Crystal record: ScPtBi (F-43m)

The starting structure is a calculated one, made by putting other elements into a structure from the Materials Project or the Crystallography Open Database and relaxing it with the learned potential PET-OMat.

How was it computed?
The geometry is from r2SCAN (VASP, 500 eV cutoff) under symmetry constraints. Values from PBEsol (VASP) follow a separate relaxation.

Computing times, on virtual CPUs of a shared Intel Xeon server
Method | k-points | One run
r2SCAN (VASP) | 11×11×11 | 96 s on 1 CPU
PBEsol (VASP) | 11×11×11 | 36 s on 1 CPU
SCAN (VASP) | 11×11×11 | 1.7 min on 1 CPU
revM06 (VASP) | 6×6×6 | 4.8 min on 12 CPUs
HSE06 (VASP) | 10×10×10 | 7.5 min on 16 CPUs
One run is the wall time to compute the 3-atom cell from scratch, at fixed geometry with those k-points, plus any analysis of its bands, orbitals and charges, which differs between methods. HSE06 (VASP) takes its exact exchange from every second k-point along each axis.

The thermal expansion is from quasi-harmonic theory to first order, for the perfect crystal. Against 74 measured crystals, r2SCAN's mean coefficient was typically 10% off, and one time in ten 30% or more. PBEsol's was no worse, at 9% and 21%. The phonons were computed in supercells, with k-meshes of their own. The learned potential's expansion is only a rough guide: typically 10% off PBEsol's, and at times a third or more. The heat capacity is that of harmonic phonons and any free electrons at the static lattice, with the work of expansion. Against 65 measured crystals, the heat capacity in r2SCAN or PBEsol was typically 1.5% off, and one time in ten 5% or more.

Where are the atoms?
data_ScPtBi
_symmetry_space_group_name_H-M 'F-43m'
_symmetry_Int_Tables_number 216
_cell_length_a 6.493
_cell_length_b 6.493
_cell_length_c 6.493
_cell_angle_alpha 90
_cell_angle_beta 90
_cell_angle_gamma 90
loop_
_atom_site_label
_atom_site_fract_x
_atom_site_fract_y
_atom_site_fract_z
Sc1 0 0 0
Pt1 0.25 0.25 0.25
Bi1 0 0 0.5

What is known of its stability?
At 0 K, r2SCAN finds no imaginary vibration at the zone centre.

What does the calculation predict?
Property | r2SCAN | PBEsol
Formation energy (eV/atom) | −1.066 | −0.958
Volume per atom (Å³) | 22.81 | 22.33
Mean linear thermal expansion coefficient at 300 K (10⁻⁶/K) | 9.45 | 9.40
Heat capacity at constant pressure at 300 K (J/(K·mol of atoms)) | 24.3 | 24.2

It has no band gap in r2SCAN. It has none in HSE06 either. revM06 typically makes a semiconductor's gap 1.3 eV too wide. The hybrid revM06 in the program VASP disagrees on the band gap, giving 0.37 eV.